Relaxed structures: Pt6GeSi2

In Pt6GeSi2, a fraction x of the Si atoms was replaced by Ga. Every composition used one cell of 9 atoms with 2 of these sites, and the atoms and the lattice relaxed.

Pt6GeSi2 (P-6), unstable to distortion according to a learned potential, relaxed in optB88-vdW (CP2K):
{"group": "P-6", "cell": {"a": 6.614, "c": 3.652}, "sites": [["Ge", "1e", "2/3", "1/3", 0], ["Pt", "3j", 0.0008, 0.2702, 0], ["Pt", "3k", 0.0211, 0.6269, 0.5], ["Si", "1b", 0, 0, 0.5], ["Si", "1c", "1/3", "2/3", 0]]}

Pt6GeGaSi (P-6), relaxed in PBEsol (VASP):
{"group": "P-6", "cell": {"a": 6.597, "c": 3.546}, "sites": [["Ga", "1a", 0, 0, 0], ["Ge", "1c", "1/3", "2/3", 0], ["Pt", "3j", 0.4067, 0.0674, 0], ["Pt", "3k", 0.0487, 0.7206, 0.5], ["Si", "1f", "2/3", "1/3", 0.5]]}

Pt6GeGaSi (P-6), relaxed in optB88-vdW (CP2K):
{"group": "P-6", "cell": {"a": 6.684, "c": 3.637}, "sites": [["Ga", "1a", 0, 0, 0], ["Ge", "1c", "1/3", "2/3", 0], ["Pt", "3j", 0.4084, 0.0662, 0], ["Pt", "3k", 0.0435, 0.7226, 0.5], ["Si", "1f", "2/3", "1/3", 0.5]]}

Pt6GeGa2 (P-6), unstable to distortion according to a learned potential, relaxed in PBEsol (VASP):
{"group": "P-6", "cell": {"a": 6.605, "c": 3.61}, "sites": [["Ga", "1b", 0, 0, 0.5], ["Ga", "1c", "1/3", "2/3", 0], ["Ge", "1e", "2/3", "1/3", 0], ["Pt", "3j", 0.2731, 0.0082, 0], ["Pt", "3k", 0.0093, 0.6119, 0.5]]}

Pt6GeGa2 (P-6), unstable to distortion according to a learned potential, relaxed in optB88-vdW (CP2K):
{"group": "P-6", "cell": {"a": 6.692, "c": 3.714}, "sites": [["Ga", "1b", 0, 0, 0.5], ["Ga", "1c", "1/3", "2/3", 0], ["Ge", "1e", "2/3", "1/3", 0], ["Pt", "3j", 0.2742, 0.0119, 0], ["Pt", "3k", 0.0193, 0.6167, 0.5]]}
